Trigonal Ti3Cu3S8 from first principles

The starting structure is a calculated one from the Alexandria database (agm005696215).

Method
The DFT code relaxed the cell in PBEsol, with the DFT code's soft PAW datasets, plane waves to 420 eV, Gaussian smearing of 0.1 eV. A copy was also relaxed with the hybrid HSE06, the hybrid HISS+SOC and the machine-learned potential PET-MAD-S 1.6.

Computing times, on virtual CPUs of a shared AMD EPYC server
Method | k-points | One run
PBEsol | 6×6×6 | 36 s on 1 CPU
r2SCAN | 6×6×6 | 47 s on 1 CPU
HISS+SOC | 6×6×6 | 4.7 min on 16 CPUs
HSE06 | 6×6×6 | 65 s on 8 CPUs
PET-MAD-S 1.6 | n/a | under 1 s on 1 CPU
PBEsol+DMFT (w2dynamics) | 6×6×6 | not given
One run is the wall time to compute the 14-atom cell from scratch, at fixed geometry with those k-points, plus any analysis of its bands, orbitals and charges, which differs between methods. DMFT's k-points and times are for primitive cells, which can have fewer atoms, and one run covers its bands and all the iterations of its loop.

The formation energy's elemental references include the S8 molecule. HSE06 tends to make a metal's bands too wide and its moments too large, so a GGA is often nearer to measurement. HISS+SOC tends to make a metal's bands too wide and its moments too large, so a GGA is often nearer to measurement. HISS is a doubly range-separated hybrid on PBE, with exact exchange only at middle range. The density of states is a broadened average over interpolated bands, and can be 20% or more from the value at the Fermi level itself.

Structure
Trigonal, R-3m (No. 166, hexagonal axes), with a = 6.898 Å, c = 17.385 Å
S 6c (0, 0, 0.2471), 18h (0.1588, 0.3176, 0.0857)
Ti 9d (0, 1/2, 1/2)
Cu 3a (0, 0, 0), 6c (0, 0, 0.3762)

Properties
Property | Method and value
Formation energy (eV/atom) | PBEsol gives −0.977, HSE06 gives −1.018, PET-MAD-S 1.6 gives −1.123
Volume per atom (Å³) | PBEsol gives 17.06, HSE06 gives 17.82, HISS+SOC gives 17.74, PET-MAD-S 1.6 gives 17.72
Bulk modulus (GPa) | PBEsol gives 101, PET-MAD-S 1.6 gives 91
Density of states within 0.4 eV of E_F (states/eV per atom) | PBEsol gives 0.41, HSE06 gives 0.25, HISS+SOC gives 0.24
Shear modulus (GPa) | PBEsol gives 29, PET-MAD-S 1.6 gives 27
Debye temperature from elasticity (K) | PBEsol gives 344, PET-MAD-S 1.6 gives 336

It has no band gap in PBEsol, and the states at the Fermi level are mainly S p, Ti d and Cu d. It has none in HISS+SOC or HSE06 either. Dynamical mean-field theory (PBEsol+DMFT in w2dynamics; U = 9.4 eV and J = 0.98 eV on Cu d; U = 3.7 eV and J = 0.57 eV on Ti d; a static U of 3 eV on S p) describes the paramagnet at 600 K. Such results depend on U and J, and some true Mott insulators stay metals. The paramagnet is a Fermi liquid. It has a mass enhancement of 1.0 and no large unscreened d moment.

Stability
At 0 K, PBEsol finds no imaginary vibration at the zone centre, though HSE06 finds a vibration that is very soft or unstable.